Computed properties of Sr4ZnMg (P4/mmm)

Sr4ZnMg was modelled from Sr4ZnIn (P4/mmm) by replacing In by Mg.

How was it computed?
We optimised the atoms and lattice with plane-wave r2SCAN, keeping the symmetry. For comparison we relaxed it with the hybrid HSE06, PBEsol and the machine-learned potential MACE-MPA-0.

Computing times, on virtual CPUs of a shared Intel Xeon server
Method | k-points | One run
r2SCAN | 10×10×3 | 91 s on 1 CPU
PBEsol | 10×10×3 | 40 s on 1 CPU
r2SCAN+SOC | 10×10×3 | 1.7 min on 2 CPUs
HSE06 | 8×8×3 | 57 s on 6 CPUs
HSE12s | 8×8×3 | 59 s on 6 CPUs
MACE-MPA-0 | n/a | under 1 s on 1 CPU
One run is the wall time to compute the 6-atom cell from scratch, at fixed geometry with those k-points, plus any analysis of its bands, orbitals and charges, which differs between methods.

HSE06 tends to make a metal's bands too wide and its moments too large, so a GGA is often nearer to measurement. The density of states is a broadened average over interpolated bands, and can be 20% or more from the value at the Fermi level itself.

What does the calculation predict?
Formation energy (eV/atom): r2SCAN gives −0.074, HSE06 gives −0.064, PBEsol gives −0.070, MACE-MPA-0 gives −0.079
Volume per atom (Å³): r2SCAN gives 40.27, HSE06 gives 41.09, PBEsol gives 37.92, MACE-MPA-0 gives 40.08
Bulk modulus (GPa): HSE06 gives 17, PBEsol gives 18, MACE-MPA-0 gives 18
Density of states at E_F (states/eV per atom): r2SCAN gives 0.91, HSE06 gives 0.77, PBEsol gives 0.87
Shear modulus (GPa): HSE06 gives 10, PBEsol gives 12, MACE-MPA-0 gives 12
Debye temperature from elasticity (K): HSE06 gives 177, PBEsol gives 193, MACE-MPA-0 gives 189
Highest phonon at Γ (cm⁻¹): r2SCAN gives 170, HSE06 gives 165, PBEsol gives 169, MACE-MPA-0 gives 155

It has no band gap in r2SCAN. It has none in HSE06 or HSE12s either.

What is known of its stability?
At 0 K, r2SCAN finds no imaginary vibration at the zone centre.

Where are the atoms?
The crystal is tetragonal (P4/mmm). Its primitive cell in extended XYZ format, in Å:
6
Lattice="0 4.0581 0 0 0 4.0581 14.6721 0 0" pbc="T T T"
Zn 0 0 0
Sr 5.17 0 0
Sr 9.502 0 0
Sr 1.835 2.029 2.029
Sr 12.837 2.029 2.029
Mg 7.336 2.029 2.029